Computed properties of Ba4SeSTe2 (Pmm2)

Ba4SeSTe2 was built from Ba2SeTe (Pmmn) by replacing 50% of the Se by S in an ordered pattern.

How was it computed?
Structure relaxed by r2SCAN in the program VASP. Also run on that structure: the hybrid HSE06 (PySCF). Relaxed separately: PBEsol (VASP) and the machine-learned potential PET-OMAD-S.

Computing times, on virtual CPUs of a shared Intel Xeon server
Method | k-points | One run
r2SCAN (VASP) | 5×4×3 | not given
PBEsol (VASP) | 5×4×3 | not given
SCAN (VASP) | 5×4×3 | not given
TASK (GPAW) | 5×4×3 | 10 min on 8 CPUs
DD-RSH-CAM (VASP) | 3×2×2 | not given
HSE06 (PySCF) | 3×2×2 | not given
PET-OMAD-S | n/a | under 1 s on 1 CPU
One run is the wall time to compute the 8-atom cell from scratch, at fixed geometry with those k-points, plus any analysis of its bands, orbitals and charges, which differs between methods. One run of DD-RSH-CAM (VASP) leaves out the run for its permittivity.

Spin-orbit coupling is left out of the properties listed below, though the crystal holds Te. The formation energy's elemental references include the S8 molecule. A review of the runs doubts the band gap from HSE06 (PySCF), as the k-points may have missed a band edge, or a crossing of bands.

Where are the atoms?
The crystal is orthorhombic, Pmm2 (No. 25), with a = 4.774 Å, b = 6.843 Å, c = 9.646 Å. Its sites are S 1b (0, 1/2, 0.121); Se 1c (1/2, 0, 0.880); Te 1b (0, 1/2, 0.626), 1c (1/2, 0, 0.373); Ba 1a (0, 0, 0.113), 1d (1/2, 1/2, 0.894), 1a (0, 0, 0.639), 1d (1/2, 1/2, 0.354).

What does the calculation predict?
Property | r2SCAN | HSE06 | PBEsol | PET-OMAD-S
Band gap (eV) | 1.98 | 2.25 | 1.45 | n/a
Formation energy (eV/atom) | −2.235 | n/a | −1.922 | −1.887
Volume per atom (Å³) | 39.39 | n/a | 37.57 | 37.66
Bulk modulus (GPa) | 35 | n/a | 37 | 35
Harmonic-mean hole mass (m_e) | 0.53 | n/a | 0.45 | n/a
Shear modulus (GPa) | 21 | n/a | 21 | 19
Debye temperature from elasticity (K) | 201 | n/a | 200 | 192

In r2SCAN the gap is nearly direct; the valence edge is mainly Te p; the conduction edge is mainly Ba d. TASK in the program GPAW disagrees on the band gap, giving 3.00 eV.

What is known of its stability?
At 0 K, PBEsol finds no imaginary vibration at the zone centre.